Relaxed structures: SrSi2

One point defect at a time was put into SrSi2: Si vacancy (site 1 of 3); Si vacancy (site 2 of 3); Sr vacancy (9-fold site). The perfect cell has 24 atoms. Its lattice was held, and the atoms relaxed.

A neutral Si vacancy (site 2 of 3) in SrSi2 (Pnma), 24-atom cell, relaxed in PBEsol (VASP):
23
Lattice="0 -6.4009 0 -8.4546 0 0 0 0 -10.9217" pbc="T T T"
Si -6.802 -4.801 -10.532
Sr -6.867 -1.6 -9.948
Si -3.432 -1.6 -9.664
Si -1.437 -2.847 -9.195
Si -1.437 -0.353 -9.195
Sr -4.236 -4.801 -8.662
Sr -8.324 -4.801 -7.537
Si -8.445 -1.6 -7.136
Si -6.276 -2.766 -6.884
Si -6.276 -0.434 -6.884
Sr -3.202 -1.6 -6.402
Si -2.601 -4.801 -5.882
Sr -5.586 -4.801 -4.49
Si -0.627 -4.801 -4.487
Sr -8.289 -1.6 -3.968
Si -2.605 -6.008 -3.797
Si -2.605 -3.593 -3.797
Sr -4.145 -1.6 -1.904
Si -6.691 -6.012 -1.711
Si -6.691 -3.589 -1.711
Sr -1.224 -4.801 -1.042
Si -4.746 -4.801 -0.927
Si -1.469 -1.6 -0.309

A neutral Sr vacancy (9-fold site) in SrSi2 (Pnma), 24-atom cell, spin-polarized, relaxed in PBEsol (VASP):
23
Lattice="0 -6.4009 0 -8.4546 0 0 0 0 -10.9217" pbc="T T T"
Si -6.775 -4.801 -10.475
Si -3.612 -1.6 -9.857
Sr -7.093 -1.6 -9.808
Si -1.599 -2.832 -9.254
Si -1.599 -0.368 -9.254
Sr -4.103 -4.801 -8.81
Si -5.91 -2.854 -7.065
Si -5.91 -0.347 -7.065
Si -7.874 -1.6 -6.511
Sr -2.846 -1.6 -6.536
Si -2.578 -4.801 -5.928
Si -5.791 -1.6 -5.055
Sr -5.713 -4.801 -4.483
Si -0.578 -4.801 -4.416
Si -2.598 -6.015 -3.875
Si -2.598 -3.587 -3.875
Sr -0.118 -1.6 -3.372
Sr -4.348 -1.6 -2.1
Si -6.836 -6.013 -1.614
Si -6.836 -3.589 -1.614
Si -4.817 -4.801 -1.136
Sr -1.378 -4.801 -0.986
Si -1.625 -1.6 -0.388
